Relaxed structures: Ga4Al4N7P

In Ga4Al4N7P, one Al atom in 8 (site 1 of 4) was replaced by Si, Ge or Pb. All runs used one cell of 32 atoms, in which the atoms and the lattice relaxed.

Ga4Al4N7P (Pm), relaxed in r2SCAN:
{"group": "Pm", "cell": {"a": 5.602, "b": 3.235, "c": 10.54, "beta": 90.15}, "sites": [["Al", "1a", 0.3047, 0, 0.2415], ["Al", "1a", 0.6714, 0, 0.5345], ["Al", "1b", 0.8343, 0.5, 0.7591], ["Al", "1b", 0.8679, 0.5, 0.2288], ["Ga", "1a", 0.3264, 0, 0.7502], ["Ga", "1a", 0.6625, 0, 0.9982], ["Ga", "1b", 0.1624, 0.5, 0.4981], ["Ga", "1b", 0.1703, 0.5, 0.9933], ["N", "1a", 0.3273, 0, 0.0588], ["N", "1a", 0.3319, 0, 0.5642], ["N", "1a", 0.6683, 0, 0.8094], ["N", "1b", 0.1616, 0.5, 0.8101], ["N", "1b", 0.1694, 0.5, 0.3026], ["N", "1b", 0.8336, 0.5, 0.5803], ["N", "1b", 0.8376, 0.5, 0.0508], ["P", "1a", 0.6705, 0, 0.3203]]}

Ga4Al4N7P (Pm), relaxed in PBEsol:
{"group": "Pm", "cell": {"a": 5.604, "b": 3.234, "c": 10.548, "beta": 90.12}, "sites": [["Al", "1a", 0.3043, 0, 0.2416], ["Al", "1a", 0.6718, 0, 0.5355], ["Al", "1b", 0.8344, 0.5, 0.7595], ["Al", "1b", 0.8683, 0.5, 0.2281], ["Ga", "1a", 0.3261, 0, 0.7498], ["Ga", "1a", 0.6618, 0, 0.998], ["Ga", "1b", 0.1625, 0.5, 0.4978], ["Ga", "1b", 0.1705, 0.5, 0.9931], ["N", "1a", 0.327, 0, 0.0588], ["N", "1a", 0.3316, 0, 0.564], ["N", "1a", 0.6673, 0, 0.8091], ["N", "1b", 0.1622, 0.5, 0.8101], ["N", "1b", 0.1695, 0.5, 0.3034], ["N", "1b", 0.8351, 0.5, 0.5803], ["N", "1b", 0.8371, 0.5, 0.0498], ["P", "1a", 0.6703, 0, 0.321]]}

Si substituting for Al (site 1 of 4) in Ga4Al4N7P (Pm), 1 in 8, relaxed in r2SCAN:
32
Lattice="0 -6.4508 0 5.5936 -3.2254 -0.0026 -0.0051 3.2254 10.6319" pbc="T T T"
N 0.924 -4.828 0.536
N 0.924 -1.623 0.536
N 3.763 -3.225 0.607
N 3.76 -6.451 0.721
Al 0.756 -4.79 2.397
Al 0.756 -1.66 2.397
Si 3.876 -6.451 2.539
Al 3.929 -3.225 2.511
N 4.63 -7.959 3.125
N 4.63 -4.943 3.125
P 1.869 -6.451 3.366
P 1.911 -3.225 3.425
Ga 4.666 -4.843 5.347
Ga 4.666 -1.608 5.347
Al 1.833 -3.225 5.692
Al 1.833 0 5.682
N 3.716 -6.451 6.027
N 3.719 -3.225 6.029
N 0.927 -4.839 6.172
N 0.927 -1.612 6.172
Ga 3.74 -3.225 7.992
Ga 3.744 0 7.998
Al 0.916 -1.611 8.07
Al 0.916 1.611 8.07
N 4.681 -4.831 8.636
N 1.832 -3.225 8.621
N 4.681 -1.619 8.636
N 1.836 0 8.599
Ga 4.651 -4.843 10.572
Ga 1.863 -3.225 10.605
Ga 4.651 -1.608 10.572
Ga 1.888 0 10.578

Si substituting for Al (site 1 of 4) in Ga4Al4N7P (Pm), 1 in 8, relaxed in PBEsol:
32
Lattice="0 -6.4561 0 5.5918 -3.228 -0.0068 -0.0132 3.228 10.612" pbc="T T T"
N 0.929 -4.831 0.521
N 0.929 -1.625 0.521
N 3.768 -3.228 0.607
N 3.767 -6.456 0.726
Al 0.755 -4.784 2.386
Al 0.755 -1.672 2.386
Si 3.877 -6.456 2.549
Al 3.945 -3.228 2.514
N 4.631 -7.965 3.154
N 4.631 -4.948 3.154
P 1.86 -6.456 3.358
P 1.924 -3.228 3.424
Ga 4.651 -4.848 5.318
Ga 4.651 -1.608 5.318
Al 1.82 -3.228 5.689
Al 1.818 0 5.675
N 3.708 -6.456 6.005
N 3.714 -3.228 6.006
N 0.903 -4.844 6.151
N 0.903 -1.613 6.151
Ga 3.735 -3.228 7.967
Ga 3.738 0 7.974
Al 0.905 -1.612 8.053
Al 0.905 1.612 8.053
N 4.666 -4.835 8.616
N 1.83 -3.228 8.592
N 4.666 -1.621 8.616
N 1.833 0 8.571
Ga 4.642 -4.846 10.55
Ga 4.642 -1.61 10.55
Ga 1.862 -3.228 10.584
Ga 1.886 0 10.554

Ge substituting for Al (site 1 of 4) in Ga4Al4N7P (Pm), 1 in 8, relaxed in r2SCAN:
32
Lattice="0 -6.4921 0 5.5825 -3.2461 0.0291 0.0548 3.2461 10.633" pbc="T T T"
N 3.691 -6.492 0.54
N 0.883 -4.866 0.541
N 0.883 -1.626 0.541
N 3.74 -3.246 0.666
Al 0.758 -4.832 2.421
Al 0.758 -1.66 2.421
Ge 4.032 -6.492 2.546
Al 3.878 -3.246 2.604
P 1.95 -6.492 3.329
N 4.702 -4.77 3.334
N 4.702 -1.722 3.334
P 1.853 -3.246 3.464
Ga 4.713 -4.836 5.371
Ga 4.713 -1.656 5.371
Al 1.896 0 5.64
Al 1.868 -3.246 5.727
N 3.779 -6.492 6.017
N 3.747 -3.246 6.082
N 0.979 -4.891 6.168
N 0.979 -1.601 6.168
Ga 3.774 -3.246 8.031
Ga 3.788 0 7.987
Al 0.956 -1.611 8.058
Al 0.956 1.611 8.058
N 4.71 -4.875 8.635
N 1.847 -3.246 8.586
N 4.71 -1.617 8.635
N 1.881 0 8.624
Ga 4.668 -4.877 10.569
Ga 1.873 -3.246 10.577
Ga 4.668 -1.615 10.569
Ga 1.917 0 10.612

Ge substituting for Al (site 1 of 4) in Ga4Al4N7P (Pm), 1 in 8, relaxed in PBEsol:
32
Lattice="0 -6.4947 0 5.591 -3.2474 0.0196 0.0368 3.2474 10.6367" pbc="T T T"
N 0.901 -4.864 0.528
N 0.901 -1.631 0.528
N 3.716 -6.495 0.582
N 3.759 -3.247 0.65
Al 0.759 -4.819 2.404
Al 0.759 -1.675 2.404
Ge 3.948 -6.495 2.567
Al 3.904 -3.247 2.582
N 4.693 -8.167 3.297
N 4.693 -4.823 3.297
P 1.874 -6.495 3.367
P 1.878 -3.247 3.461
Ga 4.708 -4.845 5.357
Ga 4.708 -1.65 5.357
Al 1.858 -3.247 5.733
Al 1.877 0 5.676
N 3.772 -6.495 6.009
N 3.748 -3.247 6.063
N 0.959 -4.886 6.172
N 0.959 -1.609 6.172
Ga 3.772 -3.247 8.018
Ga 3.786 0 7.983
Al 0.946 -1.614 8.068
Al 0.946 1.614 8.068
N 4.702 -4.874 8.635
N 1.849 -3.247 8.59
N 4.702 -1.621 8.635
N 1.878 0 8.613
Ga 4.667 -4.878 10.569
Ga 1.874 -3.247 10.582
Ga 4.667 -1.616 10.569
Ga 1.92 0 10.603

Pb substituting for Al (site 1 of 4) in Ga4Al4N7P (Pm), 1 in 8, relaxed in r2SCAN:
32
Lattice="0 -6.5699 0 5.6263 -3.285 0.0486 0.0914 3.285 10.7187" pbc="T T T"
N 3.684 -6.57 0.272
N 0.867 -4.929 0.555
N 0.867 -1.641 0.555
N 3.765 -3.285 0.688
Al 0.775 -4.925 2.453
Al 0.775 -1.645 2.453
Pb 4.016 -6.57 2.569
Al 3.928 -3.285 2.668
N 4.831 -4.687 3.477
P 1.858 -3.285 3.465
N 4.831 -1.883 3.477
P 1.815 0 3.488
Ga 4.802 -4.871 5.465
Ga 4.802 -1.699 5.465
Al 1.925 -3.285 5.772
Al 1.953 0 5.765
N 3.854 -6.57 6.073
N 1.04 -4.944 6.236
N 3.807 -3.285 6.169
N 1.04 -1.626 6.236
Ga 3.86 0 8.048
Ga 3.83 -3.285 8.135
Al 0.996 -1.638 8.118
Al 0.996 1.638 8.118
N 1.869 -3.285 8.64
N 4.785 -4.951 8.685
N 4.785 -1.619 8.685
N 1.924 0 8.7
Ga 4.727 -4.951 10.621
Ga 1.883 -3.285 10.615
Ga 4.727 -1.619 10.621
Ga 1.955 0 10.709

Pb substituting for Al (site 1 of 4) in Ga4Al4N7P (Pm), 1 in 8, relaxed in PBEsol:
32
Lattice="0 -6.5653 0 5.6253 -3.2826 0.0481 0.0904 3.2826 10.7249" pbc="T T T"
N 3.686 -6.565 0.286
N 0.872 -4.924 0.543
N 0.872 -1.642 0.543
N 3.766 -3.283 0.685
Al 0.772 -4.91 2.442
Al 0.772 -1.655 2.442
Pb 3.986 -6.565 2.579
Al 3.929 -3.283 2.664
N 4.827 -4.694 3.479
P 1.862 -3.283 3.475
N 4.827 -1.871 3.479
P 1.781 0 3.502
Ga 4.804 -4.869 5.464
Ga 4.804 -1.696 5.464
Al 1.925 -3.283 5.785
Al 1.953 0 5.779
N 3.858 -6.565 6.073
N 1.036 -4.939 6.241
N 3.813 -3.283 6.171
N 1.036 -1.626 6.241
Ga 3.863 0 8.05
Ga 3.833 -3.283 8.137
Al 0.997 -1.636 8.128
Al 0.997 1.636 8.128
N 1.876 -3.283 8.643
N 4.782 -4.946 8.692
N 4.782 -1.619 8.692
N 1.93 0 8.702
Ga 4.727 -4.947 10.628
Ga 1.886 -3.283 10.62
Ga 4.727 -1.619 10.628
Ga 1.961 0 10.711
